Computed properties of Ti2SnPtTe8 (P2/m)

Ti2SnPtTe8 was built from Ti2SnPtSe8 (P2/m; itself made from PtSe2 by substitution) by replacing Se by Te.

r2SCAN+D3(BJ): meta-GGA DFT (VASP), gave the structure
rev-vdW-DF2: plane-wave DFT (Quantum ESPRESSO), relaxed for itself
MGGAC: meta-GGA DFT (VASP), at the r2SCAN+D3(BJ) geometry

Computing times, on virtual CPUs of a shared Intel Xeon server
Method | k-points | One run
r2SCAN+D3(BJ) (VASP) | 5×8×3 | not given
r2SCAN+D3(BJ) (GPAW) | 5×8×3 | 9.3 min on 8 CPUs
rev-vdW-DF2 (Quantum ESPRESSO) | 5×8×3 | not given
MGGAC (VASP) | 5×8×3 | not given
HSE06+D3(BJ) (VASP) | 3×4×2 | not given
One run is the wall time to compute the 12-atom cell from scratch, at fixed geometry with those k-points, plus any analysis of its bands, orbitals and charges, which differs between methods.

A machine-learned potential finds that this structure, once disturbed, distorts and gains at least 7 meV per atom. MGGAC is a meta-GGA whose exchange comes from a model hole and depends on the kinetic energy density alone. The density of states is a broadened average over interpolated bands, and can be 20% or more from the value at the Fermi level itself.

Method | Formation energy (eV/atom) | Volume per atom (Å³) | Density of states within 0.4 eV of E_F (states/eV per atom)
r2SCAN+D3(BJ) | −0.485 | 28.76 | 0.49
rev-vdW-DF2 | −0.395 | 28.39 | 0.61
MGGAC | n/a | n/a | 0.40

It has no band gap in r2SCAN+D3(BJ), and the states at the Fermi level are mainly Ti d and Te p.

data_Ti2SnPtTe8
_symmetry_space_group_name_H-M 'P2/m'
_symmetry_Int_Tables_number 10
_cell_length_a 7.019
_cell_length_b 3.889
_cell_length_c 12.641
_cell_angle_alpha 90
_cell_angle_beta 90.89
_cell_angle_gamma 90
loop_
_atom_site_label
_atom_site_fract_x
_atom_site_fract_y
_atom_site_fract_z
Ti1 0.5 0.5 0
Ti2 0.5 0.5 0.5
Te1 0.3489 0 0.634
Te2 0.8396 0.5 0.1174
Te3 0.3254 0 0.1226
Te4 0.1899 0.5 0.3653
Sn1 0 0 0.5
Pt1 0 0 0